Relaxed structures: Y6C2PS3

In Y6C2PS3, one C atom in 6 was replaced by B, N or Si. All runs used one cell of 36 atoms, in which the atoms and the lattice relaxed.

Y6C2PS3 (C2/m), relaxed in r2SCAN+rVV10:
{"group": "C2/m", "cell": {"a": 6.588, "b": 11.395, "c": 6.733, "beta": 109.15}, "sites": [["C", "4g", 0, 0.3329, 0], ["P", "2a", 0, 0, 0], ["S", "2d", 0, 0.5, 0.5], ["S", "4h", 0, 0.1615, 0.5], ["Y", "4i", 0.2184, 0.5, 0.2196], ["Y", "8j", 0.2485, 0.3222, 0.7794]]}

B substituting for C in Y6C2PS3 (C2/m), 1 in 6, relaxed in r2SCAN:
36
Lattice="-1.0954 -5.7396 -6.3957 -1.0954 5.7396 -6.3957 8.8498 0 -6.3955" pbc="T T T"
S 5.549 -1.861 -15.989
S 2.247 0.002 -15.994
S 5.549 1.86 -15.989
Y 6.581 -3.706 -14.195
Y 0.149 0.027 -14.223
Y 6.787 0 -14.19
Y 6.576 3.691 -14.191
C 4.473 -3.838 -12.792
C 7.753 -1.918 -12.79
P 4.446 0.003 -12.791
C 7.721 1.901 -12.79
C 4.441 3.822 -12.793
Y 2.321 -3.727 -11.354
Y 5.617 -2.048 -11.391
Y 2.1 0.027 -11.36
Y 5.612 2.033 -11.387
Y 2.298 3.706 -11.385
S 3.343 -1.855 -9.579
S 0.002 0.002 -9.589
S 6.645 -0.006 -9.593
S 3.34 1.86 -9.601
Y 4.351 -3.695 -7.794
Y 1.046 -2.034 -7.802
Y 4.58 0.003 -7.792
Y 1.023 2.013 -7.833
Y 4.391 3.698 -7.826
C 2.22 -3.784 -6.396
P 2.22 -0.007 -6.396
P 8.843 0.003 -6.396
B 2.22 3.821 -6.396
Y 0.088 -3.695 -4.997
Y -0.141 0.003 -4.999
Y 6.502 0 -4.996
Y 0.048 3.698 -4.965
S 1.096 -1.855 -3.213
S 1.099 1.86 -3.191

B substituting for C in Y6C2PS3 (C2/m), 1 in 6, relaxed in PBEsol:
36
Lattice="-1.083 -5.6711 -6.3038 -1.083 5.6711 -6.3038 8.744 0 -6.3027" pbc="T T T"
S 5.482 -1.832 -15.759
S 2.22 -0.001 -15.76
S 5.482 1.826 -15.759
Y 6.51 -3.667 -14.004
Y 0.139 0.039 -14.03
Y 6.699 -0.004 -13.994
Y 6.5 3.651 -14
C 4.411 -3.788 -12.608
C 7.659 -1.896 -12.606
P 4.388 0.001 -12.607
C 7.636 1.883 -12.605
C 4.387 3.775 -12.607
Y 2.299 -3.694 -11.173
Y 5.547 -2.02 -11.214
Y 2.08 0.039 -11.184
Y 5.537 2.004 -11.21
Y 2.269 3.669 -11.208
S -0.001 -0.001 -9.454
S 6.565 -0.006 -9.455
S 3.296 1.831 -9.458
S 3.3 -1.822 -9.443
Y 4.302 -3.654 -7.696
Y 1.033 -2.002 -7.703
Y 4.521 0.003 -7.688
Y 1.004 1.977 -7.738
Y 4.352 3.654 -7.73
C 2.193 -3.746 -6.303
P 2.193 -0.003 -6.303
P 8.741 0.001 -6.302
B 2.193 3.773 -6.303
Y 0.083 -3.654 -4.911
Y -0.135 0.003 -4.919
Y 6.431 -0.004 -4.916
Y 0.033 3.654 -4.877
S 1.085 -1.822 -3.164
S 1.089 1.831 -3.149

B substituting for C in Y6C2PS3 (C2/m), 1 in 6, relaxed in r2SCAN+rVV10:
36
Lattice="-1.0924 -5.7228 -6.3732 -1.0924 5.7228 -6.3732 8.8241 0 -6.3727" pbc="T T T"
S 5.533 -1.853 -15.933
S 2.24 0.001 -15.937
S 5.533 1.851 -15.933
Y 0.147 0.029 -14.175
Y 6.563 -3.696 -14.149
Y 6.766 -0.001 -14.143
Y 6.558 3.682 -14.145
C 4.458 -3.826 -12.747
C 7.73 -1.912 -12.745
P 4.432 0.003 -12.746
C 7.7 1.897 -12.745
C 4.428 3.81 -12.747
Y 2.315 -3.718 -11.31
Y 5.6 -2.041 -11.347
Y 2.095 0.029 -11.317
Y 5.594 2.026 -11.343
Y 2.291 3.697 -11.341
S 0.001 0.001 -9.556
S 6.625 -0.006 -9.559
S 3.33 1.852 -9.566
S 3.333 -1.847 -9.545
Y 4.339 -3.685 -7.77
Y 1.043 -2.026 -7.779
Y 4.566 0.003 -7.767
Y 1.019 2.005 -7.809
Y 4.38 3.688 -7.802
C 2.213 -3.775 -6.373
P 2.213 -0.006 -6.373
P 8.818 0.003 -6.373
B 2.213 3.809 -6.373
Y 0.087 -3.685 -4.976
Y -0.139 0.003 -4.979
Y 6.484 -0.001 -4.976
Y 0.046 3.688 -4.944
S 1.093 -1.847 -3.201
S 1.097 1.852 -3.18

N substituting for C in Y6C2PS3 (C2/m), 1 in 6, relaxed in r2SCAN:
36
Lattice="-1.0867 -5.6986 -6.3652 -1.0867 5.6986 -6.3652 8.7953 0 -6.3676" pbc="T T T"
S 5.518 -1.847 -15.915
S 5.518 1.839 -15.915
Y 6.545 -3.672 -14.137
Y 0.169 0.009 -14.119
Y 6.754 -0.006 -14.13
Y 6.54 3.676 -14.138
C 4.386 -3.779 -12.733
P -2.164 -0.005 -12.728
P 4.405 -0.005 -12.734
C 1.121 1.874 -12.731
C 4.412 3.793 -12.732
Y 2.298 -3.672 -11.339
Y 5.583 -2.023 -11.327
Y 2.072 0.009 -11.343
Y 5.578 2.027 -11.328
Y 2.296 3.675 -11.33
S 3.299 -1.842 -9.56
S 0.023 -0.002 -9.55
S 6.605 0.002 -9.55
S 3.298 1.845 -9.543
Y 4.334 -3.675 -7.776
Y 1.032 -2.023 -7.767
Y 4.545 0 -7.767
Y 1.029 2.026 -7.758
Y 4.343 3.667 -7.771
C -1.085 -1.905 -6.365
P 2.207 0.01 -6.366
C -1.058 1.92 -6.364
N 2.207 3.793 -6.366
Y 0.08 -3.675 -4.956
Y -0.13 0 -4.965
Y 6.456 -0.006 -4.97
Y 0.071 3.667 -4.961
S 1.115 -1.842 -3.172
S 4.392 -0.002 -3.181
S 1.117 1.845 -3.188

N substituting for C in Y6C2PS3 (C2/m), 1 in 6, relaxed in PBEsol:
36
Lattice="-1.0743 -5.633 -6.2816 -1.0743 5.633 -6.2816 8.6971 0 -6.2845" pbc="T T T"
S 5.457 -1.815 -15.706
S 5.457 1.809 -15.706
Y 6.473 -3.632 -13.963
Y 6.677 -0.004 -13.951
Y 6.47 3.636 -13.964
Y 0.165 0.003 -13.939
C 4.34 -3.735 -12.567
P -2.141 -0.004 -12.561
P 4.358 -0.004 -12.567
C 1.109 1.857 -12.564
C 4.364 3.749 -12.566
Y 2.268 -3.629 -11.18
Y 5.519 -1.997 -11.167
Y 2.052 0.003 -11.189
Y 5.516 2.001 -11.168
Y 2.268 3.634 -11.17
S 3.264 -1.811 -9.433
S 0.023 0 -9.424
S 6.531 0.002 -9.425
S 3.262 1.813 -9.42
Y 4.287 -3.636 -7.686
Y 1.023 -1.999 -7.676
Y 4.491 0.001 -7.672
Y 1.024 2.004 -7.667
Y 4.292 3.629 -7.68
C -1.072 -1.884 -6.281
P 2.183 0.008 -6.283
C -1.048 1.898 -6.28
N 2.183 3.749 -6.283
Y 0.078 -3.636 -4.88
Y -0.126 0.001 -4.893
Y 6.386 -0.004 -4.898
Y 0.074 3.629 -4.885
S 1.102 -1.811 -3.132
S 4.342 0 -3.142
S 1.103 1.813 -3.145

N substituting for C in Y6C2PS3 (C2/m), 1 in 6, relaxed in r2SCAN+rVV10:
36
Lattice="-1.0838 -5.6821 -6.3441 -1.0838 5.6821 -6.3441 8.7702 0 -6.3464" pbc="T T T"
S 5.502 -1.838 -15.862
S 5.502 1.831 -15.862
Y 6.527 -3.662 -14.093
Y 0.167 0.007 -14.074
Y 6.734 -0.005 -14.085
Y 6.522 3.665 -14.094
C 4.374 -3.768 -12.691
P -2.158 -0.005 -12.686
P 4.392 -0.005 -12.692
C 1.117 1.87 -12.689
C 4.4 3.782 -12.69
Y 2.29 -3.662 -11.298
Y 5.566 -2.017 -11.286
Y 2.067 0.007 -11.304
Y 5.562 2.02 -11.287
Y 2.288 3.665 -11.29
S 3.29 -1.833 -9.528
S 0.022 -0.002 -9.519
S 6.586 0.002 -9.518
S 3.288 1.836 -9.512
Y 4.322 -3.665 -7.754
Y 1.03 -2.017 -7.744
Y 4.531 0 -7.743
Y 1.028 2.021 -7.736
Y 4.33 3.658 -7.748
C -1.082 -1.9 -6.344
P 2.201 0.01 -6.345
C -1.056 1.914 -6.343
N 2.201 3.782 -6.345
Y 6.438 -0.005 -4.952
Y 0.08 -3.665 -4.936
Y -0.129 0 -4.946
Y 0.072 3.658 -4.942
S 1.112 -1.833 -3.162
S 4.379 -0.002 -3.171
S 1.113 1.836 -3.178

Si substituting for C in Y6C2PS3 (C2/m), 1 in 6, relaxed in r2SCAN:
36
Lattice="-1.1019 -5.7725 -6.4086 -1.1019 5.7725 -6.4086 8.9156 0 -6.4107" pbc="T T T"
S 5.593 -1.889 -16.023
S 2.297 -0.022 -16.003
S 5.593 1.868 -16.023
Y 3.452 -2.075 -14.291
Y 6.653 -3.737 -14.217
Y 6.822 -0.009 -14.215
Y 6.614 3.712 -14.229
C 4.527 -3.872 -12.81
C 7.812 -1.927 -12.815
P 4.478 0.001 -12.811
C 7.761 1.9 -12.828
Y 5.674 -2.061 -11.409
Y 5.635 2.035 -11.421
Y 2.433 -3.846 -11.316
Y 2.163 0.143 -11.322
S 3.376 -1.866 -9.598
S -0.026 -0.022 -9.633
S 6.695 -0.005 -9.615
S 3.377 1.902 -9.601
Y 1.209 -5.629 -7.905
Y 0.939 1.927 -7.911
Y 4.391 -3.704 -7.804
Y 1.055 -2.025 -7.817
Y 4.622 -0.008 -7.808
C 2.237 -3.787 -6.409
C 5.578 -1.927 -6.414
P 2.237 0.003 -6.409
P 8.912 0.001 -6.418
Si 2.237 3.84 -6.409
Y 0.083 -3.704 -5.015
Y 3.42 -2.025 -5.002
Y -0.148 -0.008 -5.011
Y 6.569 -0.009 -5.014
Y -0.079 3.698 -4.936
S 1.099 -1.866 -3.221
S 1.097 1.902 -3.217

Si substituting for C in Y6C2PS3 (C2/m), 1 in 6, relaxed in PBEsol:
36
Lattice="-1.0898 -5.7037 -6.317 -1.0898 5.7037 -6.317 8.8099 0 -6.3178" pbc="T T T"
S 5.525 -1.857 -15.793
S 2.273 -0.031 -15.764
S 5.525 1.836 -15.793
Y 3.417 -2.046 -14.096
Y 6.577 -3.697 -14.028
Y 6.734 -0.012 -14.021
Y 6.535 3.671 -14.037
C 4.469 -3.823 -12.626
C 7.719 -1.904 -12.632
P 4.421 0 -12.626
C 7.671 1.88 -12.644
C 4.421 3.799 -12.637
Y 5.605 -2.032 -11.232
Y 5.563 2.007 -11.242
Y 2.403 -3.808 -11.134
Y 2.141 0.145 -11.147
S 3.332 -1.831 -9.463
S -0.032 -0.031 -9.504
S 6.615 -0.005 -9.476
S 3.334 1.876 -9.454
Y 1.19 -5.559 -7.804
Y 0.927 1.895 -7.818
Y 4.341 -3.662 -7.703
Y 1.043 -1.995 -7.718
Y 4.563 -0.006 -7.701
C 2.21 -3.746 -6.317
P 2.21 0.007 -6.317
Si 2.21 3.791 -6.317
Y 0.08 -3.662 -4.931
Y 3.378 -1.995 -4.916
Y -0.142 -0.006 -4.933
Y 6.496 -0.012 -4.931
Y -0.086 3.657 -4.855
S 1.088 -1.831 -3.171
S 1.086 1.876 -3.18
P 0 0 -0.009

Si substituting for C in Y6C2PS3 (C2/m), 1 in 6, relaxed in r2SCAN+rVV10:
36
Lattice="-1.099 -5.7557 -6.3858 -1.099 5.7557 -6.3858 8.889 0 -6.3874" pbc="T T T"
S 5.576 -1.88 -15.966
S 5.576 1.86 -15.966
S 2.291 -0.025 -15.943
Y 6.633 -3.727 -14.171
Y 3.442 -2.067 -14.242
Y 6.8 -0.01 -14.167
Y 6.595 3.702 -14.182
C 4.512 -3.86 -12.764
C 7.788 -1.922 -12.77
P 4.464 0.001 -12.765
C 7.738 1.895 -12.782
C 4.462 3.834 -12.776
Y 5.656 -2.053 -11.364
Y 5.617 2.029 -11.375
Y 2.423 -3.836 -11.271
Y 2.157 0.142 -11.278
S 3.365 -1.857 -9.564
S -0.028 -0.025 -9.601
S 6.675 -0.004 -9.58
S 3.367 1.895 -9.564
Y 1.204 -5.614 -7.88
Y 0.938 1.92 -7.888
Y 4.379 -3.694 -7.779
Y 1.052 -2.018 -7.793
Y 4.607 -0.007 -7.781
C 2.23 -3.777 -6.386
P 2.23 0.003 -6.386
P 8.886 0.001 -6.395
Si 2.23 3.828 -6.386
Y 0.082 -3.694 -4.994
Y 3.409 -2.018 -4.98
Y -0.146 -0.007 -4.992
Y 6.55 -0.01 -4.993
Y -0.08 3.689 -4.916
S 1.096 -1.857 -3.208
S 1.094 1.895 -3.209
